Relaxed structures: InGa3P3As

In InGa3P3As, every P atom was replaced by N or Sb. Each began in the structure of InGa3P3As, and the atoms and the lattice relaxed within its symmetry.

InGa3P3As (P3m1), relaxed in PBEsol (VASP):
{"group": "P3m1", "cell": {"a": 3.948, "c": 13.047}, "sites": [["As", "1b", "1/3", "2/3", 0.683], ["Ga", "1b", "1/3", "2/3", 0.4947], ["Ga", "1c", "2/3", "1/3", 0.2556], ["Ga", "1c", "2/3", "1/3", 0.7481], ["In", "1b", "1/3", "2/3", 0.0032], ["P", "1b", "1/3", "2/3", 0.198], ["P", "1c", "2/3", "1/3", 0.4374], ["P", "1c", "2/3", "1/3", 0.928]]}

InGa3N3As (P3m1), relaxed in PBEsol (VASP):
{"group": "P3m1", "cell": {"a": 3.439, "c": 11.611}, "sites": [["As", "1b", "1/3", "2/3", 0.6758], ["Ga", "1b", "1/3", "2/3", 0.4622], ["Ga", "1c", "2/3", "1/3", 0.2484], ["Ga", "1c", "2/3", "1/3", 0.7815], ["In", "1b", "1/3", "2/3", 0.014], ["N", "1b", "1/3", "2/3", 0.2023], ["N", "1c", "2/3", "1/3", 0.4179], ["N", "1c", "2/3", "1/3", 0.9458]]}

InGa3Sb3As (P3m1), relaxed in PBEsol (VASP):
{"group": "P3m1", "cell": {"a": 4.301, "c": 14.251}, "sites": [["As", "1b", "1/3", "2/3", 0.6834], ["Ga", "1b", "1/3", "2/3", 0.5097], ["Ga", "1c", "2/3", "1/3", 0.26], ["Ga", "1c", "2/3", "1/3", 0.7327], ["In", "1b", "1/3", "2/3", 0], ["Sb", "1b", "1/3", "2/3", 0.197], ["Sb", "1c", "2/3", "1/3", 0.4461], ["Sb", "1c", "2/3", "1/3", 0.9191]]}
